Relaxed structures: Ge2Si3

In Ge2Si3, one Si atom in 18 (site 2 of 3) was replaced by As or Sn. All runs used one cell of 30 atoms, in which the atoms and the lattice relaxed.

As substituting for Si (site 2 of 3) in Ge2Si3 (I-4m2), 1 in 18, relaxed in r2SCAN:
30
Lattice="3.9078 -3.9082 0 -7.8171 -3.9096 0 -1.9539 1.9541 -13.8361" pbc="T T T"
Si -3.914 -2.011 -12.482
Si 0.005 -1.898 -12.482
Si -7.817 -1.955 -12.445
Si -7.81 -3.901 -11.102
Si -3.916 -3.917 -11.102
As -3.908 0 -11.101
Si -5.863 -3.909 -9.757
Si -2.012 -3.914 -9.717
Si -1.897 0.005 -9.717
Ge -5.869 -5.849 -8.359
Ge -5.857 -1.97 -8.359
Ge -1.954 -1.955 -8.353
Ge -3.909 -5.863 -6.916
Ge -3.911 -1.957 -6.908
Ge 0.002 -1.952 -6.908
Ge -7.818 -3.908 -5.463
Ge -3.908 -3.911 -5.463
Ge 0 -3.909 -5.462
Si -5.863 -3.909 -4.075
Si -1.956 -3.91 -4.074
Si 1.955 -3.907 -4.074
Si -1.956 -5.863 -2.74
Si -1.954 -1.955 -2.74
Si 1.955 -1.954 -2.74
Si -3.909 -5.863 -1.402
Si -3.912 -1.956 -1.408
Si 0.003 -1.953 -1.408
Ge -7.803 -3.915 -0.011
Ge -3.923 -3.903 -0.011
Ge 0 -3.909 -0.015

As substituting for Si (site 2 of 3) in Ge2Si3 (I-4m2), 1 in 18, relaxed in PBEsol:
30
Lattice="3.9037 -3.9054 0 -7.8068 -3.9047 0 -1.9519 1.9527 -13.8204" pbc="T T T"
Si -3.908 -2.008 -12.469
Si 0.005 -1.897 -12.469
Si -7.807 -1.952 -12.431
Si -7.799 -3.896 -11.092
Si -3.911 -3.914 -11.092
As -3.903 0 -11.091
Si -5.855 -3.905 -9.751
Si -2.008 -3.91 -9.709
Si -1.895 0.005 -9.709
Ge -5.862 -5.841 -8.352
Ge -5.848 -1.968 -8.352
Ge -1.952 -1.952 -8.345
Ge -3.903 -5.857 -6.909
Ge -3.905 -1.955 -6.898
Ge 0.002 -1.949 -6.898
Ge -7.807 -3.902 -5.453
Ge -3.903 -3.908 -5.453
Ge 0 -3.905 -5.45
Si -5.855 -3.905 -4.065
Si -1.953 -3.907 -4.064
Si 1.954 -3.904 -4.064
Si -5.853 -5.857 -2.734
Si -1.954 -5.858 -2.734
Si -1.952 -1.952 -2.736
Si -3.903 -5.857 -1.399
Si -3.907 -1.953 -1.408
Si 0.003 -1.951 -1.408
Ge -7.792 -3.911 -0.012
Ge -3.918 -3.898 -0.012
Ge 0 -3.905 -0.017

Sn substituting for Si (site 2 of 3) in Ge2Si3 (I-4m2), 1 in 18, relaxed in r2SCAN:
30
Lattice="3.936 -3.936 0 -7.8714 -3.9354 0 -1.968 1.968 -13.9124" pbc="T T T"
Si -3.934 -2.096 -12.609
Si -0.001 -1.839 -12.609
Si -7.871 -1.967 -12.506
Si -3.96 -3.959 -11.162
Si -7.847 -3.911 -11.162
Sn -3.936 0 -11.158
Si -5.903 -3.935 -9.816
Si -2.099 -3.934 -9.709
Si -1.836 -0.001 -9.709
Ge -5.876 -5.883 -8.377
Ge -5.931 -1.988 -8.377
Ge -1.968 -1.968 -8.344
Ge -3.935 -5.903 -6.907
Ge -3.952 -1.952 -6.933
Ge 0.016 -1.983 -6.933
Ge -3.929 -3.925 -5.485
Ge 0 -3.936 -5.485
Ge -0.006 -0.011 -5.485
Si -5.903 -3.935 -4.103
Si -1.96 -3.927 -4.102
Si 1.96 -3.944 -4.102
Si -1.959 -5.897 -2.768
Si -1.968 -1.968 -2.767
Si 1.96 -1.974 -2.768
Si -3.935 -5.903 -1.449
Si -3.923 -1.982 -1.427
Si -0.013 -1.954 -1.427
Ge 0 -3.936 -0.067
Ge -3.916 -7.847 -0.035
Ge -3.955 -3.96 -0.035

Sn substituting for Si (site 2 of 3) in Ge2Si3 (I-4m2), 1 in 18, relaxed in PBEsol:
30
Lattice="3.931 -3.931 0 -7.861 -3.93 0 -1.9655 1.9655 -13.8937" pbc="T T T"
Si -3.929 -2.094 -12.595
Si -0.002 -1.836 -12.595
Si -7.861 -1.965 -12.488
Si -3.954 -3.954 -11.149
Si -7.837 -3.907 -11.149
Sn -3.931 0 -11.145
Si -5.896 -3.93 -9.809
Si -2.098 -3.929 -9.698
Si -1.832 -0.001 -9.698
Ge -5.867 -5.872 -8.37
Ge -5.925 -1.988 -8.37
Ge -1.965 -1.965 -8.335
Ge -3.93 -5.896 -6.896
Ge 0.018 -1.981 -6.925
Ge -3.948 -1.95 -6.925
Ge -3.923 -3.918 -5.473
Ge 0 -3.931 -5.474
Ge -0.007 -0.012 -5.473
Si -5.896 -3.93 -4.092
Si -1.956 -3.921 -4.091
Si 1.956 -3.94 -4.091
Si -1.956 -5.889 -2.763
Si -1.965 -1.965 -2.76
Si 1.956 -1.972 -2.763
Si -3.93 -5.896 -1.449
Si -3.918 -1.981 -1.426
Si -0.013 -1.95 -1.426
Ge 0 -3.931 -0.07
Ge -3.908 -7.836 -0.035
Ge -3.953 -3.956 -0.035
